Mg3CdPbO6 (R3m)

This crystal was built from Mg3CdSnO6 (R3m; itself made from Zn3In2O6 by substitution) by replacing Sn by Pb.

Method
r2SCAN: meta-GGA DFT (VASP), gave the structure
PET-OMat-S: machine-learned potential, relaxed for itself

Computing times, on virtual CPUs of a shared Intel Xeon server
Method | k-points | One run
r2SCAN (VASP) | 10×10×10 | 4.9 min on 4 CPUs
r2SCAN+D3(BJ) (VASP) | 10×10×10 | 7.9 min on 4 CPUs
MS-B86bl (VASP) | 10×10×10 | 8.5 min on 2 CPUs
PET-OMat-S | n/a | under 1 s on 1 CPU
One run is the wall time to compute the 11-atom cell from scratch, at fixed geometry with those k-points, plus any analysis of its bands, orbitals and charges, which differs between methods.

A machine-learned potential finds that this structure, once disturbed, distorts and gains at least 55 meV per atom. The density of states is a broadened average over interpolated bands, and can be 20% or more from the value at the Fermi level itself.

Structure
The crystal is trigonal (R3m). Its primitive cell in fractional coordinates:
a, b, c = 3.512, 3.512, 14.303 Å; α, β, γ = 97.05°, 97.05°, 60°
O 0.9155 0.9155 0.7465
O 0.0855 0.0855 0.2565
O 0.1854 0.1854 0.5561
O 0.8084 0.8084 0.4252
O 0.3095 0.3095 0.9285
O 0.6938 0.6938 0.0814
Mg 0.2654 0.2654 0.7963
Mg 0.7399 0.7399 0.2196
Mg 0.1311 0.1311 0.3932
Cd 0.0031 0.0031 0.0092
Pb 0.8625 0.8625 0.5876

Properties
Property | Method and value
Formation energy (eV/atom) | r2SCAN gives −1.812
Volume per atom (Å³) | r2SCAN gives 13.75, PET-OMat-S gives 14.22
Bulk modulus (GPa) | PET-OMat-S gives 82
Density of states within 0.4 eV of E_F (states/eV per atom) | r2SCAN gives 0.38

It has no band gap in r2SCAN, and the states at the Fermi level are mainly O p. The hybrid HSE06 in the program VASP has no result, as it failed a test of convergence.

Stability
At 0 K, PET-OMat-S finds it unstable, with imaginary vibration in a supercell of 44 atoms (down to 77i cm⁻¹).